Computed properties of AuAgSn2 (P3m1)

This crystal was modelled from AuCuSn2 (P3m1; itself made from AuSn by substitution) by replacing Cu by Ag.

How was it computed?
PBE: plane-wave DFT (VASP), gave the structure
SevenNet-l3i5: machine-learned potential, relaxed for itself
LAK: meta-GGA DFT (VASP), relaxed for itself

Computing times, on virtual CPUs of a shared server
Method | k-points | One run
PBE (VASP) | 9×9×2 | 2.4 min on 4 CPUs
LAK (VASP) | 9×9×2 | 27 min on 16 CPUs
SevenNet-l3i5 | n/a | 1 s on 1 CPU
One run is the wall time to compute the 12-atom cell from scratch, at fixed geometry with those k-points, plus any analysis of its bands, orbitals and charges, which differs between methods.

The density of states is a broadened average over interpolated bands, and can be 20% or more from the value at the Fermi level itself.

Where are the atoms?
The crystal is trigonal (P3m1). Its primitive cell in POSCAR format:
AuAgSn2
1.0
4.4162 0 0
-2.2081 3.8246 0
0 0 16.9461
Ag Sn Au
3 6 3
Direct
0 0 0.1673
0 0 0.3327
0 0 0.8334
0.6667 0.3333 0.2505
0.3333 0.6667 0.0795
0.6667 0.3333 0.5836
0.3333 0.6667 0.4199
0.6667 0.3333 0.921
0.3333 0.6667 0.7455
0 0 0
0 0 0.4991
0 0 0.6674

What does the calculation predict?
Formation energy (eV/atom): PBE gives −0.094, SevenNet-l3i5 gives −0.095
Volume per atom (Å³): PBE gives 23.85, SevenNet-l3i5 gives 23.88, LAK gives 25.41
Bulk modulus (GPa): SevenNet-l3i5 gives 63
Density of states within 0.4 eV of E_F (states/eV per atom): PBE gives 0.37, LAK gives 0.39

It has no band gap in PBE.

What is known of its stability?
At 0 K, SevenNet-l3i5 finds no imaginary vibration in a supercell of 48 atoms.